Rb2KTcO4 (I-4)

The starting structure is a calculated one from the Alexandria database (agm004761216).

Method
r2SCAN: meta-GGA DFT (our DFT code), gave the structure
HSE06: hybrid DFT (VASP), relaxed for itself
PBEsol: plane-wave DFT (our DFT code), relaxed for itself

Computing times, on virtual CPUs of a shared Intel Xeon server
Method | k-points | One run
r2SCAN (our DFT code) | 5×5×5 | 54 s on 1 CPU
PBEsol (our DFT code) | 5×5×5 | 28 s on 1 CPU
r2SCAN+D3(BJ) (our DFT code) | 5×5×5 | 37 s on 1 CPU
r2SCAN-L (VASP) | 5×5×5 | not given
revPBE0 (VASP) | 3×3×3 | not given
HSE06 (VASP) | 3×3×3 | not given
One run is the wall time to compute the 8-atom cell from scratch, at fixed geometry with those k-points, plus any analysis of its bands, orbitals and charges, which differs between methods. Semilocal runs correct the energies, forces and stresses of revPBE0 (VASP) and HSE06 (VASP) for a coarse k-mesh, and a single run's time leaves them out.

The HSE06 k-mesh is coarse, which can put its gap about 0.05 eV off.

Structure
data_Rb2KTcO4
_symmetry_space_group_name_H-M 'I-4'
_symmetry_Int_Tables_number 82
_cell_length_a 6.396
_cell_length_b 6.396
_cell_length_c 7.862
_cell_angle_alpha 90
_cell_angle_beta 90
_cell_angle_gamma 90
loop_
_atom_site_label
_atom_site_fract_x
_atom_site_fract_y
_atom_site_fract_z
O1 0.2 0.3214 0.176
K1 0 0 0.5
Rb1 0 0 0
Rb2 0.5 0 0.25
Tc1 0 0.5 0.25

Properties
Band gap (eV): r2SCAN gives 1.07, HSE06 gives 2.18, PBEsol gives 0.78
Formation energy (eV/atom): r2SCAN gives −1.700, HSE06 gives −1.590, PBEsol gives −1.572
Volume per atom (Å³): r2SCAN gives 20.10, HSE06 gives 20.69, PBEsol gives 19.89
Mean static permittivity: r2SCAN gives 8.3

In r2SCAN the gap is indirect; the valence edge is mainly Tc d and O p; the conduction edge is mainly Tc d and O p. revPBE0 typically makes a semiconductor's gap 0.6 eV too wide. The hybrid revPBE0 in the program VASP disagrees on the band gap, giving 2.91 eV. PBEsol+DMFT in the program w2dynamics has no result, as its Monte Carlo chains stayed in different states.

Stability
At 0 K, r2SCAN finds no imaginary vibration at the zone centre, though the machine-learned potential MACE-MPA-0 finds it unstable, with imaginary vibration in a supercell of 64 atoms (down to 45i cm⁻¹).